Relaxed structures: ScZrN

In ScZrN, every Zr atom was replaced by Ti, Sn or Hf. Each began in the structure of ScZrN, and the atoms and the lattice relaxed within its symmetry.

ScZrN (P-6m2), relaxed in r2SCAN-L (VASP):
{"group": "P-6m2", "cell": {"a": 3.19, "c": 10.813}, "sites": [["N", "2i", "2/3", "1/3", 0.1311], ["Sc", "2g", 0, 0, 0.2389], ["Zr", "1c", "1/3", "2/3", 0], ["Zr", "1d", "1/3", "2/3", 0.5]]}

ScZrN (P-6m2), relaxed in HSE12s (our DFT code):
{"group": "P-6m2", "cell": {"a": 3.178, "c": 10.834}, "sites": [["N", "2i", "2/3", "1/3", 0.13], ["Sc", "2g", 0, 0, 0.2359], ["Zr", "1c", "1/3", "2/3", 0], ["Zr", "1d", "1/3", "2/3", 0.5]]}

ScTiN (P-6m2), relaxed in r2SCAN-L (VASP):
{"group": "P-6m2", "cell": {"a": 3.063, "c": 10.257}, "sites": [["N", "2i", "2/3", "1/3", 0.1246], ["Sc", "2g", 0, 0, 0.2439], ["Ti", "1c", "1/3", "2/3", 0], ["Ti", "1d", "1/3", "2/3", 0.5]]}

ScTiN (P-6m2), relaxed in HSE12s (our DFT code):
{"group": "P-6m2", "cell": {"a": 3.047, "c": 10.232}, "sites": [["N", "2i", "2/3", "1/3", 0.1235], ["Sc", "2g", 0, 0, 0.2418], ["Ti", "1c", "1/3", "2/3", 0], ["Ti", "1d", "1/3", "2/3", 0.5]]}

ScSnN (P-6m2), unstable to distortion according to a learned potential, relaxed in LDA (VASP):
{"group": "P-6m2", "cell": {"a": 3.292, "c": 10.515}, "sites": [["N", "2i", "2/3", "1/3", 0.1829], ["Sc", "2g", 0, 0, 0.2629], ["Sn", "1c", "1/3", "2/3", 0], ["Sn", "1d", "1/3", "2/3", 0.5]]}

ScSnN (P-6m2), unstable to distortion according to a learned potential, relaxed in r2SCAN-L (VASP):
{"group": "P-6m2", "cell": {"a": 3.351, "c": 10.787}, "sites": [["N", "2i", "2/3", "1/3", 0.1869], ["Sc", "2g", 0, 0, 0.2624], ["Sn", "1c", "1/3", "2/3", 0], ["Sn", "1d", "1/3", "2/3", 0.5]]}

ScSnN (P-6m2), unstable to distortion according to a learned potential, relaxed in HSE06 (our DFT code):
{"group": "P-6m2", "cell": {"a": 3.334, "c": 10.863}, "sites": [["N", "2i", "2/3", "1/3", 0.1865], ["Sc", "2g", 0, 0, 0.2598], ["Sn", "1c", "1/3", "2/3", 0], ["Sn", "1d", "1/3", "2/3", 0.5]]}

ScSnN (P-6m2), unstable to distortion according to a learned potential, relaxed in HSE12s (our DFT code):
{"group": "P-6m2", "cell": {"a": 3.329, "c": 10.876}, "sites": [["N", "2i", "2/3", "1/3", 0.1866], ["Sc", "2g", 0, 0, 0.2594], ["Sn", "1c", "1/3", "2/3", 0], ["Sn", "1d", "1/3", "2/3", 0.5]]}

ScHfN (P-6m2), relaxed in r2SCAN-L (VASP):
{"group": "P-6m2", "cell": {"a": 3.163, "c": 10.657}, "sites": [["Hf", "1c", "1/3", "2/3", 0], ["Hf", "1d", "1/3", "2/3", 0.5], ["N", "2i", "2/3", "1/3", 0.1287], ["Sc", "2g", 0, 0, 0.2426]]}

ScHfN (P-6m2), relaxed in HSE12s (our DFT code):
{"group": "P-6m2", "cell": {"a": 3.164, "c": 10.709}, "sites": [["Hf", "1c", "1/3", "2/3", 0], ["Hf", "1d", "1/3", "2/3", 0.5], ["N", "2i", "2/3", "1/3", 0.1286], ["Sc", "2g", 0, 0, 0.2389]]}

ScTiN (P-6m2), held on the lattice of ScZrN, relaxed in r2SCAN-L (VASP):
{"group": "P-6m2", "cell": {"a": 3.19, "c": 10.813}, "sites": [["N", "2i", "2/3", "1/3", 0.1216], ["Sc", "2g", 0, 0, 0.2311], ["Ti", "1c", "1/3", "2/3", 0], ["Ti", "1d", "1/3", "2/3", 0.5]]}

ScTiN (P-6m2), held on the lattice of ScZrN, relaxed in HSE12s (our DFT code):
{"group": "P-6m2", "cell": {"a": 3.178, "c": 10.833}, "sites": [["N", "2i", "2/3", "1/3", 0.1205], ["Sc", "2g", 0, 0, 0.2282], ["Ti", "1c", "1/3", "2/3", 0], ["Ti", "1d", "1/3", "2/3", 0.5]]}
